Computed properties of Co5Li (P4/mmm)

This crystal was built from Ni5Cu (P4/mmm) by replacing Cu by Ag, then replacing Ag by Li, then replacing Ni by Co.

Our DFT code relaxed the cell in r2SCAN, with our DFT code's soft PAW datasets, plane waves to 500 eV, Gaussian smearing of 0.1 eV. That geometry also served for PBEsol+SOC (VASP). A copy was also relaxed with the hybrid HSE06 (our DFT code) and PBEsol (our DFT code).

Computing times, on virtual CPUs of a shared AMD EPYC server
Method | k-points | One run
r2SCAN (our DFT code) | 16×16×4 | 1.7 min on 1 CPU
PBEsol (our DFT code) | 16×16×4 | 44 s on 1 CPU
PBEsol+SOC (VASP) | 16×16×4 | not given
r2SCAN (our DFT code, second run) | 16×16×4 | 66 s on 1 CPU
HSEsol (our DFT code) | 13×13×3 | 39 s on 8 CPUs
HSE06 (our DFT code) | 13×13×3 | 45 s on 8 CPUs
PBEsol+DMFT (w2dynamics) | 22×22×6 | not given
One run is the wall time to compute the 6-atom cell from scratch, at fixed geometry with those k-points, plus any analysis of its bands, orbitals and charges, which differs between methods. DMFT's k-points and times are for primitive cells, which can have fewer atoms, and one run covers its bands and all the iterations of its loop.

r2SCAN tends to overstate a metal's moments. HSE06 tends to make a metal's bands too wide and its moments too large, so a GGA is often nearer to measurement. The density of states is a broadened average over interpolated bands, and can be 20% or more from the value at the Fermi level itself. Bulk Co5Li was computed with parallel spins. At its relaxed geometry under PBEsol, the lower of two antiparallel starts ends within 15 meV per magnetic atom, so the true order is left open.

The crystal is tetragonal (P4/mmm). Its primitive cell in POSCAR format:
Co5Li
1.0
2.474 0 0
0 2.474 0
0 0 11.0447
Co Li
5 1
Direct
0 0 0
0 0 0.3156
0 0 0.6844
0.5 0.5 0.1595
0.5 0.5 0.8405
0.5 0.5 0.5

Property | Method and value
Formation energy (eV/atom) | r2SCAN gives 0.080, HSE06 gives −0.039, PBEsol gives 0.122
Spin moment per atom (μB) | r2SCAN gives 1.48, HSE06 gives 1.61, PBEsol gives 1.30, PBEsol+SOC gives 1.31
Volume per atom (Å³) | r2SCAN gives 11.27, HSE06 gives 11.96, PBEsol gives 10.85
Bulk modulus (GPa) | PBEsol gives 138
Density of states at E_F (states/eV per atom) | r2SCAN gives 0.61, HSE06 gives 0.48, PBEsol gives 0.98, PBEsol+SOC gives 1.04
Shear modulus (GPa) | PBEsol gives 73
Debye temperature from elasticity (K) | PBEsol gives 461

It has no band gap in r2SCAN, and the states at the Fermi level are mainly Co d. It has none in HSEsol or HSE06 either. Dynamical mean-field theory (PBEsol+DMFT in w2dynamics; U = 7.3 eV and J = 0.88 eV on Co d) describes the paramagnet at 600 K. Such results depend on U and J. The paramagnet is a metal whose quasiparticles are damped, so its mass enhancement is rough. It has a mass enhancement of 2.7 and unscreened d moments of up to 1.0 μB.

At 0 K, r2SCAN finds no imaginary vibration at the zone centre. In r2SCAN it is unstable against its elements.